Relaxed structures: Hf2ReZn

Films of Hf2ReZn with (110) faces were cut to different thicknesses. Each has the bulk's composition, and bare surfaces. The in-plane lattice was held at the bulk's, and all atoms relaxed.

Hf2ReZn (Fm-3m), relaxed in PBEsol (VASP):
{"group": "Fm-3m", "cell": {"a": 6.512}, "sites": [["Hf", "8c", 0.25, 0.25, 0.25], ["Re", "4a", 0, 0, 0], ["Zn", "4b", 0, 0, 0.5]]}

The (110) surface of Hf2ReZn (Fm-3m), 4.6 Å film, relaxed in PBEsol (VASP):
8
Lattice="4.6048 0 0 0 6.5122 0 0 0 15.3028" pbc="T T F"
Hf 0 1.701 6.447
Hf 0 4.811 6.447
Zn 2.302 0 6.543
Re 2.302 3.256 6.871
Re 0 0 8.432
Zn 0 3.256 8.76
Hf 2.302 1.555 8.856
Hf 2.302 4.957 8.856

The (110) surface of Hf2ReZn (Fm-3m), 6.9 Å film, relaxed in PBEsol (VASP):
12
Lattice="4.6048 0 0 0 6.5122 0 0 0 17.6057" pbc="T T F"
Zn 2.302 0 6.476
Hf 0 1.678 6.525
Hf 0 4.835 6.525
Re 2.302 3.256 6.69
Re 0 0 8.803
Hf 2.302 1.644 8.803
Zn 0 3.256 8.803
Hf 2.302 4.869 8.803
Re 2.302 3.256 10.916
Zn 2.302 0 11.13
Hf 0 1.678 11.081
Hf 0 4.835 11.081

The (110) surface of Hf2ReZn (Fm-3m), 9.2 Å film, relaxed in PBEsol (VASP):
16
Lattice="4.6048 0 0 0 6.5122 0 0 0 19.9085" pbc="T T F"
Zn 2.302 0 6.504
Hf 0 1.686 6.518
Hf 0 4.827 6.518
Re 2.302 3.256 6.727
Re 0 0 8.744
Hf 2.302 1.64 8.809
Zn 0 3.256 8.819
Hf 2.302 4.872 8.809
Zn 2.302 0 11.089
Hf 0 1.616 11.099
Hf 0 4.896 11.099
Re 2.302 3.256 11.164
Re 0 0 13.182
Hf 2.302 1.57 13.39
Zn 0 3.256 13.404
Hf 2.302 4.942 13.39
